Relaxed structures: MnCoPd2

In MnCoPd2, every Co atom was replaced by Cu, Zn or Ru. Each began in the structure of MnCoPd2, and the atoms and the lattice relaxed within its symmetry.

MnZnPd2 (Pmmm), held on the lattice of MnCoPd2, spin-polarized, relaxed in PBE (VASP):
{"group": "Pmmm", "cell": {"a": 2.769, "b": 3.721, "c": 5.468}, "sites": [["Mn", "1c", 0, 0, 0.5], ["Pd", "2t", 0.5, 0.5, 0.2479], ["Zn", "1a", 0, 0, 0]]}
